Crystal record: TaVW2 (P4/mmm)

TaVW2 was modelled from TaNbW2 (P4/mmm; itself made from Ta by substitution) by replacing Nb by V.

Method
The DFT code relaxed the cell in PBEsol, with the DFT code's soft PAW datasets, plane waves to 420 eV, Gaussian smearing of 0.1 eV. A copy was also relaxed with the machine-learned potential MACE-MPA-0.

Computing times, on virtual CPUs of a shared Intel Xeon (Granite Rapids) server
Method | k-points | One run
PBEsol | 9×9×13 | 26 s on 1 CPU
r2SCAN | 9×9×13 | 81 s on 1 CPU
MACE-MPA-0 | n/a | under 1 s on 1 CPU
One run is the wall time to compute the 4-atom cell from scratch, at fixed geometry with those k-points, plus any analysis of its bands, orbitals and charges, which differs between methods.

The plasma energy is the unscreened one, from the bands' slopes on the Fermi surface, which was sampled on a fine grid of its own, and not on the k-mesh. It is not the plasmon's energy, which is shifted by transitions between bands. Among metals that have been measured, Drude fits to optical data mostly come within 10% of such values for simple and noble metals. They are up to about 40% lower for transition metals and their compounds, and lower still for strongly correlated ones. The mean over directions is a root mean square. Spin-orbit coupling can matter with Ta and W: in tests on metals with 5d elements, it lowered the plasma energy by 5% typically and 17% at most. The resistivity is only the part that phonons cause in a perfect, ordered crystal, by the Boltzmann equation with harmonic phonons and no thermal expansion. In tests, half of 39 compounds measured 1.2 to 2 times PBEsol's, in part from their defects. A third measured more, carbides often several times as much, and a few somewhat less. Spin-orbit coupling is left out, and can matter with Ta or W: in tests with Ta, W, Re, Ir and Pt, leaving it out put the resistivity 4 to 36% low. The mean over directions is the inverse of the mean conductivity, and is near a polycrystal's value.

Structure
The crystal is tetragonal (P4/mmm). Its primitive cell in POSCAR format:
TaVW2
1.0
4.4292 0 0
0 4.4292 0
0 0 3.1439
V Ta W
1 1 2
Direct
0.5 0.5 0.5
0 0 0.5
0 0.5 0
0.5 0 0

Properties
Method | Formation energy (eV/atom) | Volume per atom (Å³) | Resistivity from phonons at 300 K (mean over directions), in μΩ cm | Drude plasma energy (mean over directions), in eV
PBEsol | −0.039 | 15.42 | 6.44 | 7.82
MACE-MPA-0 | −0.043 | 15.99 | n/a | n/a

It has no band gap in PBEsol, and the states at the Fermi level are mainly W d and V d.

Stability
At 0 K, PBEsol finds no imaginary vibration in a supercell of 108 atoms.